Relaxed structures: TiTaSi2

Biaxial strain was applied to TiTaSi2 in the (0001) plane. Positive strain is tensile. Indices refer to the conventional cell of the ordered crystal (R-3m). On the cubic axes of the simpler crystal in which Ti and Ta aren't told apart, (0001) is of the type {111}. The atoms and the rest of the lattice relaxed, so that the only stress is the imposed one.

TiTaSi2 (R-3m), -1% biaxial strain in the (0001) plane, relaxed in PBE (VASP):
{"group": "R-3m", "cell": {"a": 3.566, "c": 18.151}, "sites": [["Si", "6c", 0, 0, 0.2518], ["Ta", "3b", 0, 0, 0.5], ["Ti", "3a", 0, 0, 0]]}

TiTaSi2 (R-3m), +1% biaxial strain in the (0001) plane, relaxed in PBE (VASP):
{"group": "R-3m", "cell": {"a": 3.638, "c": 17.622}, "sites": [["Si", "6c", 0, 0, 0.2518], ["Ta", "3b", 0, 0, 0.5], ["Ti", "3a", 0, 0, 0]]}

TiTaSi2 (R-3m), +2% biaxial strain in the (0001) plane, relaxed in PBE (VASP):
{"group": "R-3m", "cell": {"a": 3.674, "c": 17.32}, "sites": [["Si", "6c", 0, 0, 0.2519], ["Ta", "3b", 0, 0, 0.5], ["Ti", "3a", 0, 0, 0]]}

TiTaSi2 (R-3m), +2% biaxial strain in the (0001) plane, other dimensions held, relaxed in PBE (VASP):
{"group": "R-3m", "cell": {"a": 3.674, "c": 17.898}, "sites": [["Si", "6c", 0, 0, 0.2513], ["Ta", "3b", 0, 0, 0.5], ["Ti", "3a", 0, 0, 0]]}
